Relaxed structures: NbN

Films of NbN with (10-10) faces were cut to different thicknesses. Each has the bulk's composition, and bare surfaces. The in-plane lattice was held at the bulk's, and all atoms relaxed.

The (10-10) surface of NbN (P63/mmc), 7.8 Å film, relaxed in PBE (Quantum ESPRESSO):
12
Lattice="2.9822 0 0 0 5.5662 0 0 0 19.8919" pbc="T T F"
Nb 0 1.392 6.722
N 1.491 0.017 7.364
N 1.491 2.766 7.364
Nb 0 4.175 8.124
Nb 1.491 1.392 9.168
N 0 0 9.946
N 0 2.783 9.946
Nb 1.491 4.175 10.724
Nb 0 1.392 11.768
N 1.491 2.8 12.528
N 1.491 5.549 12.528
Nb 0 4.175 13.17
